Relaxed structures: Li5NbO5

In Li5NbO5, one Li atom in 15 (site 2 of 3) was replaced by Zn or Pb. All runs used one cell of 33 atoms, in which the atoms and the lattice relaxed.

Zn substituting for Li (site 2 of 3) in Li5NbO5 (C2/m), 1 in 15, spin-polarized, relaxed in PBEsol (VASP):
33
Lattice="2.9709 -1.9971 5.4827 -1.9242 3.9946 5.5117 -4.8949 -5.9914 0.0286" pbc="T T T"
Li -2.155 -2.004 0.805
O -3.973 -5.981 1.77
Li -3.497 -4.001 1.921
Li -1.022 -4.01 2.774
Li -0.963 -0.003 2.757
Li -3.302 -2.029 3.606
Li -3.329 -5.987 3.651
O -2.816 -0.006 3.737
O -2.853 -3.977 3.77
O -0.142 -4.082 4.509
O -5.037 -1.912 4.543
O -0.13 0.003 4.524
Li 0.195 -2.016 4.728
Li -4.701 -3.975 4.762
O -2.04 -5.991 5.548
Nb -1.985 -3.982 5.55
O -1.867 -1.999 5.506
Nb 2.907 -2.007 5.514
Nb -1.827 -0.001 5.537
O -1.882 1.999 5.495
Li 0.886 0.002 6.244
Li -4.087 -1.992 6.324
O -3.722 -3.948 6.494
O 1.174 -2.039 6.457
O -3.689 -0.004 6.5
O -0.992 -4.011 7.247
O -0.963 0.006 7.259
Li -0.51 -2.018 7.367
Li -0.519 2.024 7.387
Li -2.931 -3.976 8.283
Li -0.319 0.029 9.103
O 0.118 1.986 9.247
Zn -1.667 -1.997 10.176

Pb substituting for Li (site 2 of 3) in Li5NbO5 (C2/m), 1 in 15, relaxed in PBEsol (VASP):
33
Lattice="2.8726 -2.0215 5.3961 -2.0625 4.0505 5.536 -4.94 -6.0758 0.1356" pbc="T T T"
Nb 0.019 -0.035 0.113
Li -2.114 -2.06 0.75
O -3.854 -6.076 1.845
Li -3.518 -4.072 1.874
Li -1.363 -3.689 2.892
Li -1.212 0.001 2.891
Li -3.49 -6.057 3.727
Li -3.436 -2.138 3.764
O -2.989 0 3.818
O -2.981 -4.055 3.879
O -0.282 -3.884 4.501
O -0.308 -0.014 4.533
O -5.201 -2.169 4.661
Li 0.177 -1.961 4.683
Li -4.806 -4.115 4.879
O -1.988 -6.075 5.586
O -2.077 2.016 5.63
Nb -2.077 -4.019 5.665
O -2.119 -2.017 5.662
Nb -2.055 -0.001 5.666
Li 0.748 -0.016 6.19
Li -4.157 -1.967 6.372
O 1.149 -1.997 6.435
O -3.806 -4.126 6.607
O -3.792 0.039 6.603
O -0.947 -4.047 7.239
Li -0.543 -2.041 7.217
O -0.961 -0.007 7.251
Li -0.641 2.058 7.348
Li -3.386 -4.389 8.428
Pb -2.408 -2.004 9.2
Li -0.543 0.111 9.15
O -0.089 2.032 9.254
